Relaxed structures: PaO2

Films of PaO2 were cut with (110), (111) or (311) faces. Each has the bulk's composition, and bare surfaces. The in-plane lattice was held at the bulk's, and all atoms relaxed.

PaO2 (Fm-3m), relaxed in r2SCAN:
{"group": "Fm-3m", "cell": {"a": 5.437}, "sites": [["O", "8c", 0.25, 0.25, 0.25], ["Pa", "4a", 0, 0, 0]]}

PaO2 (Fm-3m), relaxed in r2SCAN+D4:
{"group": "Fm-3m", "cell": {"a": 5.426}, "sites": [["O", "8c", 0.25, 0.25, 0.25], ["Pa", "4a", 0, 0, 0]]}

The (110) surface of PaO2 (Fm-3m), 9.5 Å film, relaxed in r2SCAN:
15
Lattice="3.8448 0 0 0 5.4374 0 0 0 20.6253" pbc="T T F"
O 0 1.421 6.508
O 0 4.016 6.508
Pa 1.922 2.719 6.643
Pa 0 0 8.328
O 1.922 1.348 8.378
O 1.922 4.09 8.378
O 0 1.352 10.313
Pa 1.922 2.719 10.313
O 0 4.086 10.313
O 1.922 1.348 12.247
O 1.922 4.09 12.247
Pa 0 0 12.297
Pa 1.922 2.719 13.982
O 0 1.421 14.117
O 0 4.016 14.117

The (110) surface of PaO2 (Fm-3m), 9.5 Å film, relaxed in PBEsol:
15
Lattice="3.8128 0 0 0 5.3921 0 0 0 20.6253" pbc="T T F"
O 0 1.408 6.525
O 0 3.984 6.525
Pa 1.906 2.696 6.68
Pa 0 0 8.352
O 1.906 1.331 8.394
O 1.906 4.061 8.394
O 0 1.336 10.313
Pa 1.906 2.696 10.313
O 0 4.056 10.313
O 1.906 1.331 12.231
O 1.906 4.061 12.231
Pa 0 0 12.273
Pa 1.906 2.696 13.946
O 0 1.408 14.101
O 0 3.984 14.101

The (110) surface of PaO2 (Fm-3m), 9.5 Å film, relaxed in r2SCAN+D4:
15
Lattice="3.8371 0 0 0 5.4265 0 0 0 20.6253" pbc="T T F"
O 0 1.417 6.509
O 0 4.01 6.509
Pa 1.919 2.713 6.645
Pa 0 0 8.333
O 1.919 1.345 8.382
O 1.919 4.081 8.382
O 0 1.348 10.313
Pa 1.919 2.713 10.313
O 0 4.078 10.313
O 1.919 1.345 12.243
O 1.919 4.081 12.243
Pa 0 0 12.292
Pa 1.919 2.713 13.981
O 0 1.417 14.116
O 0 4.01 14.116

The (111) surface of PaO2 (Fm-3m), 12.5 Å film, relaxed in r2SCAN:
12
Lattice="3.8448 0 0 -1.9224 3.3297 0 0 0 23.8955" pbc="T T F"
O 0 0 6.467
Pa 1.922 1.11 7.286
O 0 2.22 8.027
O 1.922 1.11 9.565
Pa 0 2.22 10.383
O 0 0 11.158
O 0 2.22 12.738
Pa 0 0 13.512
O 1.922 1.11 14.331
O 0 0 15.868
Pa 1.922 1.11 16.61
O 0 2.22 17.428

The (111) surface of PaO2 (Fm-3m), 12.5 Å film, relaxed in PBEsol:
12
Lattice="3.8128 0 0 -1.9064 3.302 0 0 0 23.8955" pbc="T T F"
O 0 0 6.505
Pa 1.906 1.101 7.33
O 0 2.201 8.045
O 1.906 1.101 9.587
Pa 0 2.201 10.399
O 0 0 11.168
O 0 2.201 12.728
Pa 0 0 13.497
O 1.906 1.101 14.309
O 0 0 15.85
Pa 1.906 1.101 16.566
O 0 2.201 17.391

The (111) surface of PaO2 (Fm-3m), 12.5 Å film, relaxed in r2SCAN+D4:
12
Lattice="3.8371 0 0 -1.9185 3.323 0 0 0 23.8955" pbc="T T F"
O 0 0 6.47
Pa 1.919 1.108 7.291
O 0 2.215 8.032
O 1.919 1.108 9.569
Pa 0 2.215 10.386
O 0 0 11.16
O 0 2.215 12.736
Pa 0 0 13.51
O 1.919 1.108 14.327
O 0 0 15.864
Pa 1.919 1.108 16.605
O 0 2.215 17.426

The (311) surface of PaO2 (Fm-3m), 8.1 Å film, relaxed in r2SCAN:
15
Lattice="3.8448 0 0 -1.9224 6.3759 0 0 0 20.3157" pbc="T T F"
O 0 5.581 6.677
Pa 0 3.539 6.983
O 0 1.36 7.352
O 1.922 3.027 8.055
Pa 1.922 0.568 8.415
O 0 4.626 9
O 1.922 6.35 9.696
Pa 1.922 4.057 10.158
O 1.922 1.764 10.619
O 0 3.489 11.315
Pa 0 1.171 11.901
O 1.922 5.088 12.261
O 1.922 0.379 12.963
Pa 0 4.576 13.333
O 0 2.534 13.638

The (311) surface of PaO2 (Fm-3m), 8.1 Å film, relaxed in PBEsol:
15
Lattice="3.8128 0 0 -1.9064 6.3228 0 0 0 20.3157" pbc="T T F"
O 0 5.525 6.686
Pa 0 3.508 7.024
O 0 1.344 7.34
O 1.906 2.991 8.065
Pa 1.906 0.572 8.438
O 0 4.596 9.005
O 1.906 6.312 9.688
Pa 1.906 4.024 10.158
O 1.906 1.735 10.628
O 0 3.451 11.311
Pa 0 1.153 11.878
O 1.906 5.056 12.251
O 1.906 0.381 12.976
Pa 0 4.539 13.291
O 0 2.522 13.63

The (311) surface of PaO2 (Fm-3m), 8.1 Å film, relaxed in r2SCAN+D4:
15
Lattice="3.8371 0 0 -1.9185 6.3631 0 0 0 20.3157" pbc="T T F"
O 0 5.571 6.678
Pa 0 3.532 6.982
O 0 1.355 7.354
O 1.919 3.019 8.059
Pa 1.919 0.568 8.419
O 0 4.618 9.001
O 1.919 6.339 9.699
Pa 1.919 4.049 10.158
O 1.919 1.759 10.617
O 0 3.481 11.315
Pa 0 1.167 11.897
O 1.919 5.079 12.257
O 1.919 0.38 12.962
Pa 0 4.567 13.333
O 0 2.527 13.637
